Ni12LiAl3 (P4/mmm)

Ni12LiAl3 was built from Ni12ZnAl3 (P4/mmm) by replacing Zn by Li.

The geometry is from PBE (Quantum ESPRESSO, 70 Ry cutoff) under symmetry constraints. Single-point runs followed with all-electron LDA (FLEUR). Values from the machine-learned potential PET-OMat-S follow a separate relaxation.

Computing times, on virtual CPUs of a shared server
Method | k-points | One run
PBE (Quantum ESPRESSO) | 9×9×2 | 6.2 min on 16 CPUs
LDA (FLEUR) | 9×9×2 | not given
PET-OMat-S | n/a | under 1 s on 1 CPU
One run is the wall time to compute the 16-atom cell from scratch, at fixed geometry with those k-points, plus any analysis of its bands, orbitals and charges, which differs between methods.

The density of states is a broadened average over interpolated bands, and can be 20% or more from the value at the Fermi level itself. The spins were started parallel, and another order may lie lower.

The crystal is tetragonal (P4/mmm). Its primitive cell in fractional coordinates:
a, b, c = 3.567, 3.567, 14.14 Å; α, β, γ = 90°, 90°, 90°
Al 0 0 0.2481
Al 0 0 0.5
Al 0 0 0.7519
Ni 0.5 0.5 0
Ni 0.5 0.5 0.248
Ni 0.5 0.5 0.5
Ni 0.5 0.5 0.752
Ni 0.5 0 0.123
Ni 0.5 0 0.3738
Ni 0.5 0 0.6262
Ni 0.5 0 0.877
Ni 0 0.5 0.123
Ni 0 0.5 0.3738
Ni 0 0.5 0.6262
Ni 0 0.5 0.877
Li 0 0 0

Property | Method and value
Formation energy (eV/atom) | PBE gives −0.316, PET-OMat-S gives −0.315
Spin moment per atom (μB) | PBE gives 0.23, LDA gives 0.17
Volume per atom (Å³) | PBE gives 11.25, PET-OMat-S gives 11.12
Bulk modulus (GPa) | PET-OMat-S gives 171
Density of states within 0.4 eV of E_F (states/eV per atom) | PBE gives 0.98, LDA gives 1.05

It has no band gap in PBE, and the states at the Fermi level are mainly Ni d.

At 0 K, PET-OMat-S finds no imaginary vibration in a supercell of 64 atoms.